Monoclinic Hf2ZrSTeSe4 from first principles

Hf2ZrSTeSe4 was modelled from Hf2ZrSSe5 (Cm; itself made from HfSe2 by substitution) by replacing 20% of the Se by Te in an ordered pattern.

Structure relaxed by r2SCAN+D3(BJ) in the program VASP. Also run on that structure: the hybrid HSE03 (VASP). Relaxed separately: rev-vdW-DF2 (VASP).

Computing times, on virtual CPUs of a shared Intel Xeon server
Method | k-points | One run
r2SCAN+D3(BJ) (VASP) | 9×6×9 | 4.3 min on 8 CPUs
rev-vdW-DF2 (VASP) | 9×6×9 | 2.4 min on 8 CPUs
r2SCAN+rVV10 (VASP) | 9×6×9 | 5.5 min on 8 CPUs
HSE03 (VASP) | 5×3×5 | 12 min on 16 CPUs
One run is the wall time to compute the 9-atom cell from scratch, at fixed geometry with those k-points, plus any analysis of its bands, orbitals and charges, which differs between methods.

Spin-orbit coupling is left out of the properties listed below, though the crystal holds Te. The formation energy's elemental references include the S8 molecule. The density of states is a broadened average over interpolated bands, and can be 20% or more from the value at the Fermi level itself.

{"space_group": "Cm (No. 8)", "abc_angstrom": [19.608, 3.772, 6.313], "angles": [90, 90.74, 90], "sites": [["S", "2a", 0.5566, 0, 0.7724], ["Te", "2a", 0.4451, 0, 0.2821], ["Se", "2a", 0.7773, 0, 0.2381], ["Se", "2a", 0.8873, 0, 0.7532], ["Se", "2a", 0.115, 0, 0.2407], ["Se", "2a", 0.2201, 0, 0.7449], ["Zr", "2a", 0.0027, 0, 0.9852], ["Hf", "2a", 0.3304, 0, 0.9922], ["Hf", "2a", 0.6656, 0, 0.9912]]}

Property | Method and value
Band gap (eV) | r2SCAN+D3(BJ) gives 0.35, HSE03 gives 0.50, rev-vdW-DF2 gives 0.00
Formation energy (eV/atom) | r2SCAN+D3(BJ) gives −1.523, rev-vdW-DF2 gives −1.325
Volume per atom (Å³) | r2SCAN+D3(BJ) gives 25.94, rev-vdW-DF2 gives 25.56
Density of states within 0.4 eV of E_F (states/eV per atom) | rev-vdW-DF2 gives 0.17

In r2SCAN+D3(BJ) the gap is indirect; the valence edge is mainly Te p and Se p; the conduction edge is mainly Hf d and Zr d.